Relaxed structures: Ir2SbAsSe2

A uniaxial stress strained Ir2SbAsSe2 along [001]. Positive strain is tensile. The atoms and the rest of the lattice relaxed, so that the only stress is the imposed one.

Ir2SbAsSe2 (P21), -0.75% uniaxial strain along [001], relaxed in r2SCAN:
{"group": "P2_1", "cell": {"a": 6.068, "b": 6.114, "c": 6.114, "beta": 91.24}, "sites": [["As", "2a", 0.1291, 0.8712, 0.1199], ["Ir", "2a", 0.2416, 0.2476, 0.0053], ["Ir", "2a", 0.2422, 0.749, 0.4929], ["Sb", "2a", 0.3725, 0.1277, 0.6248], ["Se", "2a", 0.1254, 0.3715, 0.378], ["Se", "2a", 0.3615, 0.633, 0.8829]]}

Ir2SbAsSe2 (P21), -0.75% uniaxial strain along [001], relaxed in PBEsol:
{"group": "P2_1", "cell": {"a": 6.028, "b": 6.074, "c": 6.075, "beta": 91.44}, "sites": [["As", "2a", 0.1282, 0.8728, 0.121], ["Ir", "2a", 0.2404, 0.7472, 0.4945], ["Ir", "2a", 0.2433, 0.2492, 0.0072], ["Sb", "2a", 0.3741, 0.1265, 0.6265], ["Se", "2a", 0.1248, 0.372, 0.3771], ["Se", "2a", 0.3621, 0.6322, 0.8821]]}

Ir2SbAsSe2 (P21), -1.5% uniaxial strain along [001], relaxed in r2SCAN:
{"group": "P2_1", "cell": {"a": 6.022, "b": 6.123, "c": 6.123, "beta": 91.25}, "sites": [["As", "2a", 0.1297, 0.8714, 0.1202], ["Ir", "2a", 0.242, 0.2475, 0.0054], ["Ir", "2a", 0.2421, 0.749, 0.493], ["Sb", "2a", 0.3716, 0.1273, 0.6253], ["Se", "2a", 0.1264, 0.3718, 0.3775], ["Se", "2a", 0.3612, 0.6329, 0.8825]]}

Ir2SbAsSe2 (P21), -1.5% uniaxial strain along [001], relaxed in PBEsol:
{"group": "P2_1", "cell": {"a": 5.982, "b": 6.084, "c": 6.085, "beta": 91.45}, "sites": [["As", "2a", 0.1289, 0.873, 0.1213], ["Ir", "2a", 0.2403, 0.7472, 0.4946], ["Ir", "2a", 0.2436, 0.2493, 0.0074], ["Sb", "2a", 0.3731, 0.1261, 0.6271], ["Se", "2a", 0.1258, 0.3724, 0.3766], ["Se", "2a", 0.3616, 0.632, 0.8817]]}

Ir2SbAsSe2 (P21), -2.25% uniaxial strain along [001], relaxed in r2SCAN:
{"group": "P2_1", "cell": {"a": 5.977, "b": 6.132, "c": 6.132, "beta": 91.26}, "sites": [["As", "2a", 0.1303, 0.8717, 0.1206], ["Ir", "2a", 0.242, 0.7491, 0.4931], ["Ir", "2a", 0.2424, 0.2475, 0.0056], ["Sb", "2a", 0.3708, 0.1269, 0.6259], ["Se", "2a", 0.1274, 0.3722, 0.3769], ["Se", "2a", 0.3608, 0.6327, 0.8821]]}

Ir2SbAsSe2 (P21), -2.25% uniaxial strain along [001], relaxed in PBEsol:
{"group": "P2_1", "cell": {"a": 5.937, "b": 6.094, "c": 6.095, "beta": 91.46}, "sites": [["As", "2a", 0.1297, 0.8733, 0.1217], ["Ir", "2a", 0.2402, 0.7472, 0.4946], ["Ir", "2a", 0.2439, 0.2493, 0.0075], ["Sb", "2a", 0.3721, 0.1256, 0.6277], ["Se", "2a", 0.1269, 0.3728, 0.376], ["Se", "2a", 0.361, 0.6318, 0.8812]]}

Ir2SbAsSe2 (P21), -2.25% uniaxial strain along [001], other dimensions held, relaxed in r2SCAN:
{"group": "P2_1", "cell": {"a": 5.977, "b": 6.105, "c": 6.106, "beta": 91.22}, "sites": [["As", "2a", 0.13, 0.8717, 0.1205], ["Ir", "2a", 0.2418, 0.7487, 0.4933], ["Ir", "2a", 0.2425, 0.2478, 0.0058], ["Sb", "2a", 0.3712, 0.127, 0.6257], ["Se", "2a", 0.127, 0.372, 0.3771], ["Se", "2a", 0.361, 0.6328, 0.8822]]}

Ir2SbAsSe2 (P21), -2.25% uniaxial strain along [001], other dimensions held, relaxed in PBEsol:
{"group": "P2_1", "cell": {"a": 5.937, "b": 6.065, "c": 6.066, "beta": 91.4}, "sites": [["As", "2a", 0.1294, 0.8733, 0.1216], ["Ir", "2a", 0.24, 0.747, 0.4948], ["Ir", "2a", 0.2441, 0.2495, 0.0077], ["Sb", "2a", 0.3726, 0.1257, 0.6274], ["Se", "2a", 0.1265, 0.3726, 0.3763], ["Se", "2a", 0.3613, 0.6319, 0.8814]]}
